Relaxed structures: LaY4Al2

Films of LaY4Al2 with (10-11) faces were cut to different thicknesses. Each has the bulk's composition, and bare surfaces. Indices refer to the conventional cell of the ordered crystal (R-3m). The in-plane lattice was held at the bulk's, and all atoms relaxed.

LaY4Al2 (R-3m), relaxed in PBEsol:
{"group": "R-3m", "cell": {"a": 5.311, "c": 23.294}, "sites": [["Al", "6c", 0, 0, 0.2819], ["La", "3a", 0, 0, 0], ["Y", "6c", 0, 0, 0.1547], ["Y", "6c", 0, 0, 0.4195]]}

LaY4Al2 (R-3m), relaxed in r2SCAN+SOC:
{"group": "R-3m", "cell": {"a": 5.397, "c": 23.686}, "sites": [["Al", "6c", 0, 0, 0.2805], ["La", "3a", 0, 0, 0], ["Y", "6c", 0, 0, 0.1546], ["Y", "6c", 0, 0, 0.4183]]}

The (10-11) surface of LaY4Al2 (R-3m), 4.5 Å film, relaxed in r2SCAN:
7
Lattice="5.3965 0 0 -2.6983 8.0489 0 0 0 16.7854" pbc="T T F"
Y 2.698 5.366 6.46
Al 0 0.288 7.446
Y 0 3.388 7.646
La 0 7.143 8.393
Y 2.698 2.849 9.139
Al 2.698 5.949 9.34
Y 0 0.871 10.326

The (10-11) surface of LaY4Al2 (R-3m), 4.5 Å film, relaxed in PBEsol:
7
Lattice="5.3105 0 0 -2.6553 7.9145 0 0 0 16.7854" pbc="T T F"
Y 2.655 5.309 6.528
Al 0 0.368 7.388
Y 0 3.421 7.719
La 0 7.024 8.393
Y 2.655 2.711 9.067
Al 2.655 5.765 9.397
Y 0 0.823 10.258

The (10-11) surface of LaY4Al2 (R-3m), 9.0 Å film, relaxed in r2SCAN:
14
Lattice="5.3965 0 0 -2.6983 8.0489 0 0 0 21.2974" pbc="T T F"
Y 0 2.374 6.903
Y 2.698 4.803 7.581
La 0 6.977 7.654
Al 0 0.017 8.632
Y 2.698 1.842 9.117
Y 0 4.187 9.779
Al 2.698 6.087 10.392
Al 0 7.293 10.906
Y 0 1.144 11.518
Y 2.698 3.489 12.18
Al 0 5.314 12.665
La 2.698 6.402 13.643
Y 2.698 0.528 13.716
Y 0 2.956 14.394

The (10-11) surface of LaY4Al2 (R-3m), 9.0 Å film, relaxed in PBEsol:
14
Lattice="5.3105 0 0 -2.6553 7.9145 0 0 0 21.2974" pbc="T T F"
Y 0 2.288 6.91
Y 2.655 4.751 7.59
La 0 6.902 7.655
Al 0 0.037 8.74
Y 2.655 1.865 9.138
Y 0 4.089 9.721
Al 2.655 5.926 10.429
Al 0 7.231 10.868
Y 0 1.153 11.576
Y 2.655 3.377 12.159
Al 0 5.205 12.557
La 2.655 6.254 13.642
Y 2.655 0.491 13.707
Y 0 2.954 14.388

The (10-11) surface of LaY4Al2 (R-3m), 13.5 Å film, relaxed in r2SCAN:
21
Lattice="5.3965 0 0 -2.6983 8.0489 0 0 0 25.8095" pbc="T T F"
Y 0 0.572 7.015
Y 2.698 3.612 7.32
Y 0 5.916 7.392
Al 0 3.044 8.841
Al 2.698 6.477 9.238
La 2.698 0.601 9.325
Y 2.698 3.624 10.697
Y 0 5.673 10.723
Y 0 1.449 11.506
Al 2.698 0.376 12.549
La 2.698 6.237 12.905
Al 0 4.048 13.26
Y 2.698 2.976 14.304
Y 0 0.801 15.113
Y 0 6.801 15.087
La 0 3.824 16.485
Al 2.698 5.996 16.571
Al 2.698 1.381 16.968
Y 0 6.558 18.417
Y 0 0.813 18.49
Y 2.698 3.853 18.795

The (10-11) surface of LaY4Al2 (R-3m), 13.5 Å film, relaxed in PBEsol:
21
Lattice="5.3105 0 0 -2.6553 7.9145 0 0 0 25.8095" pbc="T T F"
Y 0 0.639 7.101
Y 2.655 3.58 7.45
Y 0 5.843 7.492
Al 0 3.042 8.937
Al 2.655 6.407 9.297
La 2.655 0.6 9.368
Y 2.655 3.539 10.815
Y 0 5.613 10.772
Y 0 1.341 11.442
Al 2.655 0.435 12.597
La 2.655 6.133 12.905
Al 0 3.916 13.212
Y 2.655 3.01 14.368
Y 0 0.812 14.994
Y 0 6.652 15.038
La 0 3.751 16.442
Al 2.655 5.858 16.512
Al 2.655 1.309 16.873
Y 0 6.423 18.317
Y 0 0.771 18.36
Y 2.655 3.712 18.709

The (10-11) surface of LaY4Al2 (R-3m), 13.5 Å film, relaxed in r2SCAN+SOC:
21
Lattice="5.3971 0 0 -2.6985 8.0472 0 0 0 25.8095" pbc="T T F"
Y 0 0.574 7.014
Y 2.699 3.612 7.324
Y 0 5.915 7.393
Al 0 3.044 8.843
Al 2.699 6.478 9.238
La 2.699 0.602 9.322
Y 2.699 3.621 10.701
Y 0 5.672 10.722
Y 0 1.448 11.506
Al 2.699 0.376 12.549
La 2.699 6.236 12.905
Al 0 4.048 13.26
Y 2.699 2.976 14.303
Y 0 0.803 15.109
Y 0 6.799 15.087
La 0 3.822 16.488
Al 2.699 5.993 16.572
Al 2.699 1.38 16.966
Y 0 6.556 18.417
Y 0 0.812 18.486
Y 2.699 3.85 18.796
